W2IrRh (Pmma)

W2IrRh was derived from WIr (Pmma) by making a 1 + 1 superlattice of Ir and Rh (010) planes.

VASP relaxed the cell in r2SCAN, with PBE PAW potentials (Rh_pv, W_sv, Ir), a 450 eV cutoff, Gaussian smearing of 0.1 eV. A copy was also relaxed with the machine-learned potential PET-OMat-S and AM05 (VASP).

Computing times, on virtual CPUs of a shared Intel Xeon server
Method | k-points | One run
r2SCAN (VASP) | 8×7×7 | not given
r2SCAN (GPAW) | 8×7×7 | 4.6 min on 8 CPUs
AM05 (VASP) | 8×7×7 | not given
r2SCAN (Quantum ESPRESSO) | 8×7×7 | not given
PET-OMat-S | n/a | under 1 s on 1 CPU
One run is the wall time to compute the 8-atom cell from scratch, at fixed geometry with those k-points, plus any analysis of its bands, orbitals and charges, which differs between methods.

The density of states is a broadened average over interpolated bands, and can be 20% or more from the value at the Fermi level itself.

data_W2IrRh
_symmetry_space_group_name_H-M 'Pmma'
_symmetry_Int_Tables_number 51
_cell_length_a 4.45
_cell_length_b 5.523
_cell_length_c 4.827
_cell_angle_alpha 90
_cell_angle_beta 90
_cell_angle_gamma 90
loop_
_atom_site_label
_atom_site_fract_x
_atom_site_fract_y
_atom_site_fract_z
W1 0.75 0.2513 0.1729
Rh1 0.25 0 0.327
Ir1 0.25 0.5 0.3213

At 0 K, AM05 finds no imaginary vibration at the zone centre.

Property | Method and value
Formation energy (eV/atom) | r2SCAN gives −0.220, PET-OMat-S gives −0.246, AM05 gives −0.248
Volume per atom (Å³) | r2SCAN gives 14.83, PET-OMat-S gives 15.06, AM05 gives 14.40
Bulk modulus (GPa) | PET-OMat-S gives 295
Density of states within 0.4 eV of E_F (states/eV per atom) | r2SCAN gives 0.67, AM05 gives 0.67

It has no band gap in r2SCAN, and the states at the Fermi level are mainly W d and Rh d.